Computed properties of Mg4ZnHg3F8 (R-3m)

Mg4ZnHg3F8 was modelled from MgHgCl2 (C2/m) by replacing Cl by F, then replacing 25% of the Hg by Zn in an ordered pattern.

How was it computed?
r2SCAN: meta-GGA DFT (our DFT code), gave the structure
PBEsol: plane-wave DFT (our DFT code), relaxed for itself
PET-MAD-S 1.6: machine-learned potential, relaxed for itself

Computing times, on virtual CPUs of a shared AMD EPYC server
Method | k-points | One run
r2SCAN (our DFT code) | 6×6×6 | 76 s on 1 CPU
PBEsol (our DFT code) | 6×6×6 | 55 s on 1 CPU
r2SCAN+SOC (our DFT code) | 6×6×6 | 1.6 min on 2 CPUs
HSE06 (VASP) | 6×6×6 | not given
PET-MAD-S 1.6 | n/a | under 1 s on 1 CPU
One run is the wall time to compute the 16-atom cell from scratch, at fixed geometry with those k-points, plus any analysis of its bands, orbitals and charges, which differs between methods. HSE06 (VASP) takes its exact exchange from every second k-point along each axis.

A machine-learned potential finds that this structure, once disturbed, distorts and gains at least 18 meV per atom. The density of states is a broadened average over interpolated bands, and can be 20% or more from the value at the Fermi level itself.

What does the calculation predict?
Property | r2SCAN | PBEsol | PET-MAD-S 1.6
Formation energy (eV/atom) | −2.675 | −2.460 | −2.703
Volume per atom (Å³) | 16.77 | 17.25 | 17.17
Density of states within 0.4 eV of E_F (states/eV per atom) | 0.09 | 0.11 | n/a

It has no band gap in r2SCAN. It has none in HSE06 either. The hybrid HSE06 in our DFT code has no result, as it relaxes the crystal to another structure.

What is known of its stability?
At 0 K, PBEsol finds almost no stiffness against one strain.

Where are the atoms?
The crystal is trigonal (R-3m). Its primitive cell in fractional coordinates:
a, b, c = 6.156, 6.156, 8.916 Å; α, β, γ = 110.2°, 110.2°, 60°
Mg 0 0 0
Mg 0 0.5 0
Mg 0.5 0 0
Mg 0.5 0.5 0
F 0.7044 0.7044 0.1132
F 0.7044 0.2044 0.1132
F 0.2044 0.7044 0.1132
F 0.2044 0.2044 0.1132
F 0.2956 0.2956 0.8868
F 0.2956 0.7956 0.8868
F 0.7956 0.2956 0.8868
F 0.7956 0.7956 0.8868
Zn 0 0.5 0.5
Hg 0 0 0.5
Hg 0.5 0.5 0.5
Hg 0.5 0 0.5